Crystal record: SiZr2TiO8 (Pmm2)

SiZr2TiO8 was derived from HfZr2TiO8 (Pmm2; itself made from HfO2 by substitution) by replacing Hf by Si.

Structure relaxed by LDA in the program VASP. Also run on that structure: the hybrid HSE06 (VASP) and mBJ (VASP). Relaxed separately: the machine-learned potential MACE-MPA-0.

Computing times, on virtual CPUs of a shared server
Method | k-points | One run
LDA (VASP) | 7×4×5 | 4.7 min on 1 CPU
mBJ (VASP) | 7×4×5 | 29 min on 2 CPUs
HSE06 (VASP) | 4×2×3 | 4.6 min on 16 CPUs
MACE-MPA-0 | n/a | under 1 s on 1 CPU
One run is the wall time to compute the 12-atom cell from scratch, at fixed geometry with those k-points, plus any analysis of its bands, orbitals and charges, which differs between methods.

A machine-learned potential finds that this structure, once disturbed, distorts and gains at least 156 meV per atom.

The crystal is orthorhombic (Pmm2). Its primitive cell in extended XYZ format, in Å:
12
Lattice="3.365 0 0 0 6.9219 0 0 0 5.1791" pbc="T T T"
O 0 1.891 3.586
O 1.682 0 4.493
O 1.682 0 1.785
O 0 1.569 0.826
O 0 5.031 3.586
O 1.682 3.461 4.223
O 1.682 3.461 1.431
O 0 5.353 0.826
Ti 0 3.461 5.078
Zr 1.682 1.771 2.557
Zr 1.682 5.151 2.557
Si 0 0 0.128

Zr has 4 O at 1.93 to 2.03 Å; Ti has 8 O at 1.89 to 2.28 Å; Si has 4 O at 1.72 to 1.87 Å.

Method | Band gap (eV) | Formation energy (eV/atom) | Volume per atom (Å³)
LDA | 2.26 | −3.317 | 10.05
HSE06 | 3.85 | n/a | n/a
MACE-MPA-0 | n/a | −2.986 | 10.84
mBJ | 3.26 | n/a | n/a

In LDA the gap is nearly direct; the valence edge is mainly O p; the conduction edge is mainly Ti d.

At 0 K, MACE-MPA-0 finds it unstable, with imaginary vibration at the zone centre (down to 117i cm⁻¹).